Monoclinic PdPtNi2O4 from first principles

The starting structure is that of PdCrO2 (R-3m), with half of the Pd replaced by Pt and Cr replaced by Ni in one ordered arrangement.

LDA: plane-wave DFT (VASP), gave the structure
MACE-MPA-0: machine-learned potential, relaxed for itself

Computing times, on virtual CPUs of a shared server
Method | k-points | One run
LDA (VASP) | 14×8×14 | 2.8 min on 6 CPUs
rSCAN (VASP) | 14×8×14 | 7.1 min on 16 CPUs
MACE-MPA-0 | n/a | under 1 s on 1 CPU
One run is the wall time to compute the 8-atom cell from scratch, at fixed geometry with those k-points, plus any analysis of its bands, orbitals and charges, which differs between methods.

The density of states is a broadened average over interpolated bands, and can be 20% or more from the value at the Fermi level itself. The properties listed below are for a state with no moment on Ni. The k-mesh alone can make changes of about 3% in the density of states, so its trend here is hardly resolved.

The crystal is monoclinic (C2/m). Its primitive cell in fractional coordinates:
a, b, c = 2.813, 4.902, 6.121 Å; α, β, γ = 97.68°, 103.28°, 90°
O 0.3341 0.4453 0.6682
O 0.1668 0.0553 0.3336
O 0.8332 0.9447 0.6664
O 0.6659 0.5547 0.3318
Ni 0.7501 0.2493 0.5002
Ni 0.2499 0.7507 0.4998
Pd 0 0 0
Pt 0.5 0.5 0

At 0 K, MACE-MPA-0 finds no imaginary vibration in a supercell of 32 atoms.

Method | Formation energy (eV/atom) | Volume per atom (Å³) | Bulk modulus (GPa) | Density of states at E_F (states/eV per atom)
LDA | −0.978 | 10.17 | n/a | 0.67
MACE-MPA-0 | n/a | 11.24 | 133 | n/a

It has no band gap in LDA.